Relaxed structures: TiNb2Zn6

Films of TiNb2Zn6 with (10-10) faces were cut to different thicknesses. Each has the bulk's composition, and bare surfaces. Indices refer to the conventional cell of the ordered crystal (P6/mmm). On the hexagonal axes of the simpler crystal in which Ti and Nb aren't told apart, (10-10) is of the type {11-20}. The in-plane lattice was held at the bulk's, and all atoms relaxed.

TiNb2Zn6 (P6/mmm), relaxed in PBEsol (VASP):
{"group": "P6/mmm", "cell": {"a": 7.261, "c": 2.93}, "sites": [["Nb", "2c", "1/3", "2/3", 0], ["Ti", "1a", 0, 0, 0], ["Zn", "6k", 0, 0.3324, 0.5]]}

The (10-10) surface of TiNb2Zn6 (P6/mmm), 6.3 Å film, relaxed in r2SCAN (VASP):
9
Lattice="2.954 0 0 0 7.2983 0 0 0 17.1933" pbc="T T F"
Zn 1.477 2.391 6.317
Zn 1.477 4.907 6.317
Nb 0 0 6.682
Zn 1.477 1.308 8.597
Ti 0 3.649 8.597
Zn 1.477 5.991 8.597
Nb 0 0 10.511
Zn 1.477 2.391 10.876
Zn 1.477 4.907 10.876

The (10-10) surface of TiNb2Zn6 (P6/mmm), 6.3 Å film, relaxed in PBEsol (VASP):
9
Lattice="2.93 0 0 0 7.2611 0 0 0 17.1933" pbc="T T F"
Zn 1.465 2.374 6.321
Zn 1.465 4.887 6.321
Nb 0 0 6.707
Zn 1.465 1.31 8.597
Ti 0 3.631 8.597
Zn 1.465 5.952 8.597
Nb 0 0 10.486
Zn 1.465 2.374 10.872
Zn 1.465 4.887 10.872

The (10-10) surface of TiNb2Zn6 (P6/mmm), 12.6 Å film, relaxed in r2SCAN (VASP):
18
Lattice="2.954 0 0 0 7.2983 0 0 0 23.4832" pbc="T T F"
Zn 1.477 2.376 6.298
Zn 1.477 4.923 6.298
Nb 0 0 6.652
Ti 0 3.649 8.417
Zn 1.477 1.266 8.602
Zn 1.477 6.033 8.602
Nb 0 0 10.651
Zn 1.477 2.454 10.69
Zn 1.477 4.844 10.69
Zn 1.477 1.195 12.793
Nb 0 3.649 12.832
Zn 1.477 6.104 12.793
Zn 1.477 2.383 14.881
Zn 1.477 4.915 14.881
Ti 0 0 15.066
Nb 0 3.649 16.831
Zn 1.477 1.274 17.186
Zn 1.477 6.025 17.186

The (10-10) surface of TiNb2Zn6 (P6/mmm), 12.6 Å film, relaxed in PBEsol (VASP):
18
Lattice="2.93 0 0 0 7.2611 0 0 0 23.4832" pbc="T T F"
Zn 1.465 2.362 6.324
Zn 1.465 4.899 6.324
Nb 0 0 6.681
Ti 0 3.631 8.433
Zn 1.465 1.262 8.62
Zn 1.465 6 8.62
Nb 0 0 10.654
Zn 1.465 2.441 10.699
Zn 1.465 4.82 10.699
Zn 1.465 1.189 12.785
Nb 0 3.631 12.829
Zn 1.465 6.072 12.785
Zn 1.465 2.369 14.863
Zn 1.465 4.892 14.863
Ti 0 0 15.051
Nb 0 3.631 16.803
Zn 1.465 1.269 17.16
Zn 1.465 5.992 17.16

The (10-10) surface of TiNb2Zn6 (P6/mmm), 18.9 Å film, relaxed in r2SCAN (VASP):
27
Lattice="2.954 0 0 0 7.2983 0 0 0 29.7732" pbc="T T F"
Zn 1.477 2.374 6.268
Zn 1.477 4.924 6.268
Nb 0 0 6.626
Ti 0 3.649 8.396
Zn 1.477 1.262 8.579
Zn 1.477 6.036 8.579
Nb 0 0 10.647
Zn 1.477 2.456 10.663
Zn 1.477 4.842 10.663
Zn 1.477 1.213 12.774
Nb 0 3.649 12.802
Zn 1.477 6.085 12.774
Ti 0 0 14.887
Zn 1.477 2.416 14.887
Zn 1.477 4.883 14.887
Zn 1.477 1.213 17
Nb 0 3.649 16.971
Zn 1.477 6.085 17
Nb 0 0 19.126
Zn 1.477 2.456 19.11
Zn 1.477 4.842 19.11
Zn 1.477 1.262 21.194
Zn 1.477 6.036 21.194
Ti 0 3.649 21.377
Nb 0 0 23.147
Zn 1.477 2.374 23.505
Zn 1.477 4.924 23.505

The (10-10) surface of TiNb2Zn6 (P6/mmm), 18.9 Å film, relaxed in PBEsol (VASP):
27
Lattice="2.93 0 0 0 7.2611 0 0 0 29.7732" pbc="T T F"
Zn 1.465 2.362 6.322
Zn 1.465 4.899 6.322
Nb 0 0 6.676
Ti 0 3.631 8.433
Zn 1.465 1.257 8.619
Zn 1.465 6.004 8.619
Nb 0 0 10.672
Zn 1.465 2.442 10.689
Zn 1.465 4.819 10.689
Zn 1.465 1.207 12.786
Nb 0 3.631 12.813
Zn 1.465 6.054 12.786
Ti 0 0 14.887
Zn 1.465 2.406 14.887
Zn 1.465 4.855 14.887
Zn 1.465 1.207 16.988
Nb 0 3.631 16.961
Zn 1.465 6.054 16.988
Nb 0 0 19.101
Zn 1.465 2.442 19.084
Zn 1.465 4.819 19.084
Zn 1.465 1.257 21.154
Zn 1.465 6.004 21.154
Ti 0 3.631 21.34
Nb 0 0 23.097
Zn 1.465 2.362 23.451
Zn 1.465 4.899 23.451
